Relaxed structures: Hf3S4Te2

Biaxial strain was applied to Hf3S4Te2 in the (100) plane. Positive strain is tensile. Indices refer to the conventional cell of the ordered crystal (C2/m). The atoms and the rest of the lattice relaxed, so that the only stress is the imposed one.

Hf3S4Te2 (C2/m), -2% biaxial strain in the (100) plane, relaxed in rVV10:
{"group": "C2/m", "cell": {"a": 15.532, "b": 3.664, "c": 8.727, "beta": 107.15}, "sites": [["Hf", "2b", 0, 0.5, 0], ["Hf", "4i", 0.1678, 0, 0.3432], ["S", "4i", 0.0494, 0.5, 0.3112], ["S", "4i", 0.2122, 0, 0.6442], ["Te", "4i", 0.1419, 0, 0.9922]]}

Hf3S4Te2 (C2/m), -2% biaxial strain in the (100) plane, relaxed in r2SCAN+D3(BJ):
{"group": "C2/m", "cell": {"a": 15.344, "b": 3.642, "c": 8.741, "beta": 107.72}, "sites": [["Hf", "2b", 0, 0.5, 0], ["Hf", "4i", 0.1687, 0, 0.3416], ["S", "4i", 0.05, 0.5, 0.3078], ["S", "4i", 0.2112, 0, 0.6403], ["Te", "4i", 0.1418, 0, 0.9965]]}

Hf3S4Te2 (C2/m), -2% biaxial strain in the (100) plane, relaxed in HSE06+D3(BJ):
{"group": "C2/m", "cell": {"a": 14.575, "b": 3.6, "c": 8.5, "beta": 105.59}, "sites": [["Hf", "2b", 0, 0.5, 0], ["Hf", "4i", 0.1661, 0, 0.3435], ["S", "4i", 0.0418, 0.5, 0.3124], ["S", "4i", 0.208, 0, 0.6453], ["Te", "4i", 0.1478, 0, 0.9967]]}

Hf3S4Te2 (C2/m), -1% biaxial strain in the (100) plane, relaxed in rVV10:
{"group": "C2/m", "cell": {"a": 15.356, "b": 3.702, "c": 8.817, "beta": 107.34}, "sites": [["Hf", "2b", 0, 0.5, 0], ["Hf", "4i", 0.168, 0, 0.3427], ["S", "4i", 0.0487, 0.5, 0.3082], ["S", "4i", 0.2107, 0, 0.641], ["Te", "4i", 0.1433, 0, 0.9959]]}

Hf3S4Te2 (C2/m), -1% biaxial strain in the (100) plane, relaxed in r2SCAN+D3(BJ):
{"group": "C2/m", "cell": {"a": 15.19, "b": 3.679, "c": 8.831, "beta": 107.98}, "sites": [["Hf", "2b", 0, 0.5, 0], ["Hf", "4i", 0.1689, 0, 0.3411], ["S", "4i", 0.0494, 0.5, 0.3049], ["S", "4i", 0.2099, 0, 0.6371], ["Te", "4i", 0.143, 0, 0.0001]]}

Hf3S4Te2 (C2/m), -1% biaxial strain in the (100) plane, relaxed in HSE06+D3(BJ):
{"group": "C2/m", "cell": {"a": 14.477, "b": 3.637, "c": 8.587, "beta": 105.93}, "sites": [["Hf", "2b", 0, 0.5, 0], ["Hf", "4i", 0.1665, 0, 0.3428], ["S", "4i", 0.0418, 0.5, 0.3096], ["S", "4i", 0.2068, 0, 0.6424], ["Te", "4i", 0.1484, 0, 0.9994]]}

Hf3S4Te2 (C2/m), +1% biaxial strain in the (100) plane, relaxed in rVV10:
{"group": "C2/m", "cell": {"a": 15.084, "b": 3.777, "c": 8.995, "beta": 107.97}, "sites": [["Hf", "2b", 0, 0.5, 0], ["Hf", "4i", 0.1685, 0, 0.3419], ["S", "4i", 0.0478, 0.5, 0.3026], ["S", "4i", 0.2082, 0, 0.6349], ["Te", "4i", 0.1454, 0, 0.0028]]}

Hf3S4Te2 (C2/m), +1% biaxial strain in the (100) plane, relaxed in r2SCAN+D3(BJ):
{"group": "C2/m", "cell": {"a": 15.002, "b": 3.754, "c": 9.01, "beta": 108.81}, "sites": [["Hf", "2b", 0, 0.5, 0], ["Hf", "4i", 0.1694, 0, 0.3404], ["S", "4i", 0.049, 0.5, 0.2997], ["S", "4i", 0.208, 0, 0.6313], ["Te", "4i", 0.1444, 0, 0.0064]]}

Hf3S4Te2 (C2/m), +1% biaxial strain in the (100) plane, relaxed in HSE06+D3(BJ):
{"group": "C2/m", "cell": {"a": 14.352, "b": 3.71, "c": 8.76, "beta": 106.84}, "sites": [["Hf", "2b", 0, 0.5, 0], ["Hf", "4i", 0.1673, 0, 0.3417], ["S", "4i", 0.0422, 0.5, 0.3044], ["S", "4i", 0.2052, 0, 0.6368], ["Te", "4i", 0.1492, 0, 0.0044]]}

Hf3S4Te2 (C2/m), +2% biaxial strain in the (100) plane, relaxed in rVV10:
{"group": "C2/m", "cell": {"a": 14.997, "b": 3.814, "c": 9.084, "beta": 108.42}, "sites": [["Hf", "2b", 0, 0.5, 0], ["Hf", "4i", 0.1687, 0, 0.3415], ["S", "4i", 0.0477, 0.5, 0.3], ["S", "4i", 0.2073, 0, 0.6321], ["Te", "4i", 0.1461, 0, 0.006]]}

Hf3S4Te2 (C2/m), +2% biaxial strain in the (100) plane, relaxed in r2SCAN+D3(BJ):
{"group": "C2/m", "cell": {"a": 14.943, "b": 3.791, "c": 9.099, "beta": 109.33}, "sites": [["Hf", "2b", 0, 0.5, 0], ["Hf", "4i", 0.1696, 0, 0.3402], ["S", "4i", 0.049, 0.5, 0.2973], ["S", "4i", 0.2074, 0, 0.6286], ["Te", "4i", 0.1448, 0, 0.0094]]}

Hf3S4Te2 (C2/m), +2% biaxial strain in the (100) plane, relaxed in HSE06+D3(BJ):
{"group": "C2/m", "cell": {"a": 14.305, "b": 3.747, "c": 8.846, "beta": 107.38}, "sites": [["Hf", "2b", 0, 0.5, 0], ["Hf", "4i", 0.1677, 0, 0.3413], ["S", "4i", 0.0425, 0.5, 0.3019], ["S", "4i", 0.2045, 0, 0.6341], ["Te", "4i", 0.1494, 0, 0.007]]}

Hf3S4Te2 (C2/m), +2% biaxial strain in the (100) plane, other dimensions held, relaxed in rVV10:
{"group": "C2/m", "cell": {"a": 15.237, "b": 3.814, "c": 9.084, "beta": 107.95}, "sites": [["Hf", "2b", 0, 0.5, 0], ["Hf", "4i", 0.1689, 0, 0.3419], ["S", "4i", 0.0497, 0.5, 0.3006], ["S", "4i", 0.2093, 0, 0.6331], ["Te", "4i", 0.1441, 0, 0.0044]]}

Hf3S4Te2 (C2/m), +2% biaxial strain in the (100) plane, other dimensions held, relaxed in r2SCAN+D3(BJ):
{"group": "C2/m", "cell": {"a": 15.095, "b": 3.791, "c": 9.099, "beta": 108.64}, "sites": [["Hf", "2b", 0, 0.5, 0], ["Hf", "4i", 0.1696, 0, 0.3407], ["S", "4i", 0.0503, 0.5, 0.2977], ["S", "4i", 0.2089, 0, 0.6295], ["Te", "4i", 0.1435, 0, 0.0085]]}

Hf3S4Te2 (C2/m), +2% biaxial strain in the (100) plane, other dimensions held, relaxed in HSE06+D3(BJ):
{"group": "C2/m", "cell": {"a": 14.435, "b": 3.747, "c": 8.847, "beta": 106.71}, "sites": [["Hf", "2b", 0, 0.5, 0], ["Hf", "4i", 0.1677, 0, 0.3418], ["S", "4i", 0.0436, 0.5, 0.3022], ["S", "4i", 0.2059, 0, 0.6348], ["Te", "4i", 0.1484, 0, 0.0063]]}
